Relaxed structures: HfZr2Pd

In HfZr2Pd, one Pd atom in 8 was replaced by Ni or Cu. All runs used one cell of 32 atoms, in which the atoms and the lattice relaxed.

HfZr2Pd (P4/mmm), relaxed in r2SCAN+rVV10:
{"group": "P4/mmm", "cell": {"a": 3.269, "c": 7.574}, "sites": [["Hf", "1a", 0, 0, 0], ["Pd", "1b", 0, 0, 0.5], ["Zr", "2h", 0.5, 0.5, 0.2717]]}

Ni substituting for Pd in HfZr2Pd (P4/mmm), 1 in 8, relaxed in r2SCAN:
{"group": "I4/mmm", "cell": {"a": 9.248, "c": 15.219}, "sites": [["Hf", "4d", 0, 0.5, 0.25], ["Hf", "4e", 0, 0, 0.2492], ["Hf", "8f", 0.25, 0.25, 0.25], ["Ni", "2b", 0, 0, 0.5], ["Pd", "2a", 0, 0, 0], ["Pd", "4c", 0, 0.5, 0], ["Pd", "8h", 0.2499, 0.2499, 0.5], ["Zr", "16n", 0, 0.2461, 0.3872], ["Zr", "16n", 0, 0.2506, 0.1138]]}

Ni substituting for Pd in HfZr2Pd (P4/mmm), 1 in 8, relaxed in PBEsol:
{"group": "I4/mmm", "cell": {"a": 9.171, "c": 14.97}, "sites": [["Hf", "4d", 0, 0.5, 0.25], ["Hf", "4e", 0, 0, 0.2492], ["Hf", "8f", 0.25, 0.25, 0.25], ["Ni", "2b", 0, 0, 0.5], ["Pd", "2a", 0, 0, 0], ["Pd", "4c", 0, 0.5, 0], ["Pd", "8h", 0.2494, 0.2494, 0], ["Zr", "16n", 0, 0.2461, 0.3871], ["Zr", "16n", 0, 0.2507, 0.1141]]}

Ni substituting for Pd in HfZr2Pd (P4/mmm), 1 in 8, relaxed in r2SCAN+rVV10:
{"group": "I4/mmm", "cell": {"a": 9.222, "c": 15.132}, "sites": [["Hf", "4d", 0, 0.5, 0.25], ["Hf", "4e", 0, 0, 0.2492], ["Hf", "8f", 0.25, 0.25, 0.25], ["Ni", "2b", 0, 0, 0.5], ["Pd", "2a", 0, 0, 0], ["Pd", "4c", 0, 0.5, 0], ["Pd", "8h", 0.2498, 0.2498, 0], ["Zr", "16n", 0, 0.2461, 0.3872], ["Zr", "16n", 0, 0.2507, 0.1138]]}

Cu substituting for Pd in HfZr2Pd (P4/mmm), 1 in 8, relaxed in r2SCAN:
{"group": "I4/mmm", "cell": {"a": 9.213, "c": 15.4}, "sites": [["Cu", "2b", 0, 0, 0.5], ["Hf", "4d", 0, 0.5, 0.25], ["Hf", "4e", 0, 0, 0.248], ["Hf", "8f", 0.25, 0.25, 0.25], ["Pd", "2a", 0, 0, 0], ["Pd", "4c", 0, 0.5, 0], ["Pd", "8h", 0.2483, 0.2483, 0.5], ["Zr", "16n", 0, 0.2473, 0.3858], ["Zr", "16n", 0, 0.2514, 0.1133]]}

Cu substituting for Pd in HfZr2Pd (P4/mmm), 1 in 8, relaxed in PBEsol:
{"group": "I4/mmm", "cell": {"a": 9.139, "c": 15.137}, "sites": [["Cu", "2b", 0, 0, 0.5], ["Hf", "4d", 0, 0.5, 0.25], ["Hf", "4e", 0, 0, 0.2481], ["Hf", "8f", 0.25, 0.25, 0.25], ["Pd", "2a", 0, 0, 0], ["Pd", "4c", 0, 0.5, 0], ["Pd", "8h", 0.249, 0.249, 0.5], ["Zr", "16n", 0, 0.2475, 0.3856], ["Zr", "16n", 0, 0.2513, 0.1137]]}

Cu substituting for Pd in HfZr2Pd (P4/mmm), 1 in 8, relaxed in r2SCAN+rVV10:
{"group": "I4/mmm", "cell": {"a": 9.186, "c": 15.314}, "sites": [["Cu", "2b", 0, 0, 0.5], ["Hf", "4d", 0, 0.5, 0.25], ["Hf", "4e", 0, 0, 0.2479], ["Hf", "8f", 0.25, 0.25, 0.25], ["Pd", "2a", 0, 0, 0], ["Pd", "4c", 0, 0.5, 0], ["Pd", "8h", 0.2486, 0.2486, 0.5], ["Zr", "16n", 0, 0.2472, 0.3858], ["Zr", "16n", 0, 0.2514, 0.1133]]}
